Ga7P3AsSb3 (Imm2)

Ga7P3AsSb3 was built from In7P3AsSb3 (Imm2; itself made from InSb by substitution) by replacing In by Ga.

PBEsol: plane-wave DFT (VASP), gave the structure
PET-OMAD-S: machine-learned potential, relaxed for itself
r2SCAN: meta-GGA DFT (VASP), at the PBEsol geometry

Computing times, on virtual CPUs of a shared Intel Xeon server
Method | k-points | One run
PBEsol (VASP) | 8×8×8 | 3.5 min on 8 CPUs
r2SCAN (VASP) | 8×8×8 | 6.6 min on 8 CPUs
OFR2 (VASP) | 8×8×8 | 3.5 min on 8 CPUs
PET-OMAD-S | n/a | under 1 s on 1 CPU
One run is the wall time to compute the 14-atom cell from scratch, at fixed geometry with those k-points, plus any analysis of its bands, orbitals and charges, which differs between methods.

A machine-learned potential finds that this structure, once disturbed, distorts and gains at least 40 meV per atom. The formation energy's elemental references include orthorhombic P. The density of states is a broadened average over interpolated bands, and can be 20% or more from the value at the Fermi level itself.

The crystal is orthorhombic (Imm2). Its primitive cell in extended XYZ format, in Å:
14
Lattice="-3.7193 0 0 0 5.2948 0 1.8597 -2.6474 -13.9686" pbc="T T T"
P 0 2.647 -4.195
P 0 2.647 -7.991
P 0 2.647 -11.858
As -1.86 0 -1.767
Ga -1.86 2.647 -13.434
Ga -1.86 2.647 -2.641
Ga 0 0 -3.531
Ga -1.86 2.647 -6.294
Ga 0 0 -7.907
Ga -1.86 2.647 -9.761
Ga 0 0 -12.196
Sb 0 2.647 -0.395
Sb -1.86 0 -5.707
Sb -1.86 0 -10.105

Method | Formation energy (eV/atom) | Volume per atom (Å³) | Density of states within 0.4 eV of E_F (states/eV per atom)
PBEsol | 0.015 | 19.65 | 0.45
PET-OMAD-S | 0.009 | 19.63 | n/a
r2SCAN | n/a | n/a | 0.41

It has no band gap in PBEsol, and the states at the Fermi level are mainly Sb p, P p and Ga p.

At 0 K, PET-OMAD-S finds it unstable, with imaginary vibration at the zone centre (down to 60i cm⁻¹).